Relaxed structures: CuGa2O4

In CuGa2O4, every Ga atom was replaced by Al, Ni or In. Each began in the structure of CuGa2O4, and the atoms and the lattice relaxed within its symmetry.

CuGa2O4 (Fd-3m), spin-polarized, relaxed in PBEsol:
{"group": "Fd-3m", "origin": 2, "cell": {"a": 8.327}, "sites": [["Cu", "8b", 0.125, 0.125, 0.625], ["Ga", "16c", 0, 0, 0], ["O", "32e", 0.0112, 0.0112, 0.2388]]}

CuIn2O4 (Fd-3m), spin-polarized, relaxed in PBEsol:
{"group": "Fd-3m", "origin": 2, "cell": {"a": 8.912}, "sites": [["Cu", "8b", 0.125, 0.125, 0.625], ["In", "16c", 0, 0, 0], ["O", "32e", 0.0052, 0.0052, 0.2448]]}

CuAl2O4 (Fd-3m), held on the lattice of CuGa2O4, spin-polarized, relaxed in PBEsol:
{"group": "Fd-3m", "origin": 2, "cell": {"a": 8.327}, "sites": [["Al", "16c", 0, 0, 0], ["Cu", "8b", 0.125, 0.125, 0.625], ["O", "32e", 0.0152, 0.0152, 0.2348]]}
